Relaxed structures: LiInO2

In LiInO2, every In atom was replaced by Al, Ti or Ga. Each began in the structure of LiInO2, and the atoms and the lattice relaxed within its symmetry.

LiAlO2 (I41/amd), relaxed in PBE (Quantum ESPRESSO):
{"group": "I4_1/amd", "origin": 2, "cell": {"a": 3.91, "c": 8.44}, "sites": [["Al", "4b", 0, 0.25, 0.375], ["Li", "4a", 0, 0.25, 0.875], ["O", "8e", 0, 0.25, 0.15]]}

LiGaO2 (I41/amd), relaxed in PBE (Quantum ESPRESSO):
{"group": "I4_1/amd", "origin": 2, "cell": {"a": 4.087, "c": 8.648}, "sites": [["Ga", "4b", 0, 0.25, 0.375], ["Li", "4a", 0, 0.25, 0.875], ["O", "8e", 0, 0.25, 0.1474]]}

LiGaO2 (I41/amd), held on the lattice of LiInO2, relaxed in PBE (Quantum ESPRESSO):
{"group": "I4_1/amd", "origin": 2, "cell": {"a": 4.364, "c": 9.498}, "sites": [["Ga", "4b", 0, 0.25, 0.375], ["Li", "4a", 0, 0.25, 0.875], ["O", "8e", 0, 0.25, 0.1653]]}
